Relaxed structures: GeSi13

One point defect at a time was put into GeSi13: Ge-on-Si antisite (site 2 of 7); Si vacancy (site 5 of 7); H interstitial. The perfect cell has 56 atoms. Its lattice was held, and the atoms relaxed.

GeSi13 (C2), relaxed in PBEsol:
{"group": "C2", "cell": {"a": 12.183, "b": 5.448, "c": 8.614, "beta": 98.13}, "sites": [["Ge", "2a", 0, 0.9284, 0], ["Si", "2b", 0, 0.6811, 0.5], ["Si", "4c", 0.0715, 0.4287, 0.7124], ["Si", "4c", 0.0722, 0.1823, 0.2175], ["Si", "4c", 0.1434, 0.9289, 0.4289], ["Si", "4c", 0.1446, 0.6738, 0.927], ["Si", "4c", 0.2143, 0.1783, 0.643], ["Si", "4c", 0.2145, 0.4282, 0.1432]]}

A neutral Ge-on-Si antisite (site 2 of 7) in GeSi13 (C2), 56-atom cell, relaxed in PBEsol:
56
Lattice="1.2185 5.4483 -8.5277 1.2185 -5.4483 -8.5277 -12.1825 0 0.0003" pbc="T T T"
Si -1.204 -0.391 -15.828
Si -9.136 0.988 -15.202
Si -4.875 -0.388 -14.605
Si -6.702 -1.745 -14.005
Si -0.606 0.974 -14.008
Si -8.527 -0.386 -13.399
Si -10.353 -1.739 -12.788
Si -4.266 0.987 -12.793
Si 0 -0.388 -12.187
Si -6.096 2.344 -12.192
Si -1.82 -1.752 -11.575
Si -7.93 0.996 -11.6
Si -9.75 -3.121 -10.982
Si -3.644 -0.39 -10.985
Si -9.749 2.344 -10.984
Si -5.459 -1.752 -10.392
Si 0.605 0.993 -10.384
Si -5.488 3.719 -10.383
Si -1.221 -3.115 -9.749
Ge -7.312 -0.39 -9.749
Si -1.221 2.331 -9.749
Si -3.024 0.944 -9.151
Si -9.112 3.67 -9.151
Si -3.015 -4.51 -9.144
Si -9.143 -1.801 -9.142
Ge -4.865 -3.123 -8.527
Ge 1.211 -0.392 -8.524
Ge -4.866 2.342 -8.525
Ge 1.217 5.057 -8.534
Si -6.724 -4.501 -7.906
Si -0.64 -1.777 -7.901
Si -6.712 0.971 -7.877
Si -0.629 3.665 -7.903
Si -8.529 -3.121 -7.302
Si -2.44 -0.391 -7.305
Si -8.526 2.341 -7.299
Si -4.26 -1.732 -6.674
Si -10.347 0.994 -6.67
Si -4.25 3.726 -6.671
Si -0.002 -3.111 -6.073
Si -6.088 -0.387 -6.072
Si 0 2.334 -6.072
Si -7.916 -1.746 -5.489
Si -1.83 0.974 -5.486
Si -3.651 -3.113 -4.872
Si -9.74 -0.386 -4.867
Si -3.649 2.339 -4.871
Si 0.602 -1.729 -4.265
Si -5.477 0.981 -4.261
Si -1.236 -0.388 -3.664
Si -7.312 2.331 -3.663
Si -3.05 -1.758 -3.045
Si -9.136 0.973 -3.042
Si -4.868 -0.39 -2.447
Si -0.622 0.988 -1.863
Si -8.53 -0.391 -1.221

A neutral Si vacancy (site 5 of 7) in GeSi13 (C2), 56-atom cell, relaxed in PBEsol:
55
Lattice="1.2185 5.4483 -8.5277 1.2185 -5.4483 -8.5277 -12.1825 0 0.0003" pbc="T T T"
Si -1.242 -0.369 -15.849
Si -9.137 0.935 -15.217
Si -4.905 -0.371 -14.563
Si -0.658 0.979 -14.003
Si -6.807 -1.615 -13.924
Si -2.517 2.343 -13.377
Si -8.607 -0.185 -13.212
Si 1.812 -1.715 -12.801
Si -4.431 1.039 -12.732
Si -6.139 -3.053 -12.17
Si -0.014 -0.375 -12.172
Si -6.381 2.354 -12.094
Si -1.862 -1.732 -11.553
Si -8.844 1.669 -11.252
Si -9.761 -3.095 -10.979
Si -3.705 -0.357 -10.969
Si 0.867 1.007 -10.472
Si -5.642 -1.577 -10.393
Si -5.511 3.733 -10.39
Si -1.227 -3.129 -9.751
Si -7.526 -0.153 -9.827
Si -1.08 2.307 -9.802
Si -9.052 3.482 -9.322
Si -3.087 -4.456 -9.158
Si -2.964 0.965 -9.163
Si -9.121 -1.756 -9.145
Ge -4.961 -3.035 -8.556
Ge -10.888 4.94 -8.605
Ge 1.213 -0.386 -8.536
Ge -4.857 2.35 -8.528
Si -6.751 -4.489 -7.882
Si -0.644 -1.774 -7.904
Si -6.764 0.996 -7.891
Si -0.637 3.676 -7.935
Si -8.551 -3.107 -7.286
Si -2.436 -0.386 -7.302
Si -8.552 2.415 -7.273
Si -4.288 -1.709 -6.667
Si -10.361 1.009 -6.682
Si -4.267 3.719 -6.648
Si 0.003 -3.14 -6.077
Si -6.115 -0.367 -6.064
Si -0.012 2.347 -6.088
Si -7.95 -1.73 -5.466
Si -1.777 0.92 -5.445
Si -9.768 -0.384 -4.861
Si -3.62 2.317 -4.849
Si -5.511 1.027 -4.251
Si -11.4 -1.954 -4.17
Si -1.106 -0.511 -3.642
Si -3.024 -1.758 -3.047
Si -9.154 0.98 -3.034
Si -4.867 -0.382 -2.461
Si -0.607 0.96 -1.861
Si -8.547 -0.39 -1.201

A neutral H interstitial in GeSi13 (C2), 56-atom cell, relaxed in PBEsol:
57
Lattice="1.2185 5.4483 -8.5277 1.2185 -5.4483 -8.5277 -12.1825 0 0.0003" pbc="T T T"
Si -1.279 -0.36 -15.81
Si -9.062 1.088 -15.159
Si -4.883 -0.372 -14.599
Si -6.695 -1.741 -14.011
Si -0.594 0.982 -14.003
Si -8.501 -0.366 -13.409
Si -10.339 -1.696 -12.808
Si -4.253 0.994 -12.792
Si 0.001 -0.374 -12.18
Si -6.078 2.351 -12.198
Si -1.818 -1.744 -11.569
Si -7.901 0.991 -11.582
Si -9.701 -3.064 -11.012
Si -3.662 -0.402 -10.992
Si -9.733 2.343 -11
Si -5.492 -1.736 -10.39
Si 0.624 1.003 -10.381
Si -5.446 3.724 -10.402
Si -7.295 -0.368 -9.76
Si -1.255 2.272 -9.783
Si -1.212 -3.101 -9.744
Si -3.008 -4.493 -9.161
Si -9.093 -1.752 -9.16
Si -3.05 0.917 -9.154
Si -9.006 3.65 -9.188
Ge -10.576 5.351 -8.665
Ge -4.853 -3.106 -8.531
Ge -10.95 -0.381 -8.531
Ge -4.865 2.345 -8.534
H 0.302 4.369 -8.221
Si -6.702 -4.488 -7.911
Si -0.618 -1.764 -7.91
Si -6.713 0.962 -7.912
Si -0.928 3.446 -7.797
Si -8.465 -3.058 -7.313
Si -2.424 -0.391 -7.306
Si -8.51 2.344 -7.3
Si -4.243 -1.729 -6.67
Si -10.332 1.002 -6.683
Si -4.285 3.717 -6.66
Si 0.001 -3.101 -6.087
Si -6.059 -0.358 -6.08
Si 0.006 2.284 -6.012
Si -7.878 -1.713 -5.482
Si -1.837 0.95 -5.463
Si -3.636 -3.109 -4.868
Si -9.719 -0.373 -4.881
Si -3.632 2.348 -4.864
Si -11.55 -1.731 -4.279
Si -5.461 1.006 -4.264
Si -1.212 -0.41 -3.655
Si -7.305 2.339 -3.669
Si -9.123 0.983 -3.059
Si -3.034 -1.756 -3.039
Si -4.841 -0.376 -2.463
Si -0.6 1.077 -1.943
Si -8.468 -0.367 -1.245
